Relaxed structures: BaO

In BaO, every Ba atom was replaced by Be or Pb. Each began in the structure of BaO, and the atoms and the lattice relaxed within its symmetry.

BaO (Fm-3m), relaxed in r2SCAN (VASP):
{"group": "Fm-3m", "cell": {"a": 5.542}, "sites": [["Ba", "4a", 0, 0, 0], ["O", "4b", 0, 0, 0.5]]}

BaO (Fm-3m), relaxed in optPBE-vdW (VASP):
{"group": "Fm-3m", "cell": {"a": 5.575}, "sites": [["Ba", "4a", 0, 0, 0], ["O", "4b", 0, 0, 0.5]]}

BaO (Fm-3m), relaxed in r2SCAN0 (VASP):
{"group": "Fm-3m", "cell": {"a": 5.516}, "sites": [["Ba", "4a", 0, 0, 0], ["O", "4b", 0, 0, 0.5]]}

BeO (Fm-3m), unstable to distortion according to a learned potential, relaxed in r2SCAN (VASP):
{"group": "Fm-3m", "cell": {"a": 3.624}, "sites": [["Be", "4a", 0, 0, 0], ["O", "4b", 0, 0, 0.5]]}

BeO (Fm-3m), unstable to distortion according to a learned potential, relaxed in optPBE-vdW (VASP):
{"group": "Fm-3m", "cell": {"a": 3.66}, "sites": [["Be", "4a", 0, 0, 0], ["O", "4b", 0, 0, 0.5]]}

BeO (Fm-3m), unstable to distortion according to a learned potential, relaxed in r2SCAN0 (VASP):
{"group": "Fm-3m", "cell": {"a": 3.601}, "sites": [["Be", "4a", 0, 0, 0], ["O", "4b", 0, 0, 0.5]]}

BeO (Fm-3m), unstable to distortion according to a learned potential, relaxed in HSE06 (VASP):
{"group": "Fm-3m", "cell": {"a": 3.609}, "sites": [["Be", "4a", 0, 0, 0], ["O", "4b", 0, 0, 0.5]]}

PbO (Fm-3m), unstable to distortion according to a learned potential, relaxed in r2SCAN (VASP):
{"group": "Fm-3m", "cell": {"a": 5.219}, "sites": [["O", "4b", 0, 0, 0.5], ["Pb", "4a", 0, 0, 0]]}

PbO (Fm-3m), unstable to distortion according to a learned potential, relaxed in optPBE-vdW (VASP):
{"group": "Fm-3m", "cell": {"a": 5.278}, "sites": [["O", "4b", 0, 0, 0.5], ["Pb", "4a", 0, 0, 0]]}

PbO (Fm-3m), unstable to distortion according to a learned potential, relaxed in HSE06 (VASP):
{"group": "Fm-3m", "cell": {"a": 5.207}, "sites": [["O", "4b", 0, 0, 0.5], ["Pb", "4a", 0, 0, 0]]}

PbO (Fm-3m), unstable to distortion according to a learned potential, relaxed in AM05 (SIESTA):
{"group": "Fm-3m", "cell": {"a": 5.223}, "sites": [["O", "4b", 0, 0, 0.5], ["Pb", "4a", 0, 0, 0]]}

PbO (Fm-3m), held on the lattice of BaO, relaxed in r2SCAN (VASP):
{"group": "Fm-3m", "cell": {"a": 5.542}, "sites": [["O", "4b", 0, 0, 0.5], ["Pb", "4a", 0, 0, 0]]}

PbO (Fm-3m), held on the lattice of BaO, relaxed in PBEsol (Quantum ESPRESSO):
{"group": "Fm-3m", "cell": {"a": 5.511}, "sites": [["O", "4b", 0, 0, 0.5], ["Pb", "4a", 0, 0, 0]]}

PbO (Fm-3m), held on the lattice of BaO, relaxed in optPBE-vdW (VASP):
{"group": "Fm-3m", "cell": {"a": 5.575}, "sites": [["O", "4b", 0, 0, 0.5], ["Pb", "4a", 0, 0, 0]]}

PbO (Fm-3m), held on the lattice of BaO, relaxed in r2SCAN0 (VASP):
{"group": "Fm-3m", "cell": {"a": 5.518}, "sites": [["O", "4b", 0, 0, 0.5], ["Pb", "4a", 0, 0, 0]]}

PbO (Fm-3m), held on the lattice of BaO, relaxed in HSE06 (VASP):
{"group": "Fm-3m", "cell": {"a": 5.529}, "sites": [["O", "4b", 0, 0, 0.5], ["Pb", "4a", 0, 0, 0]]}
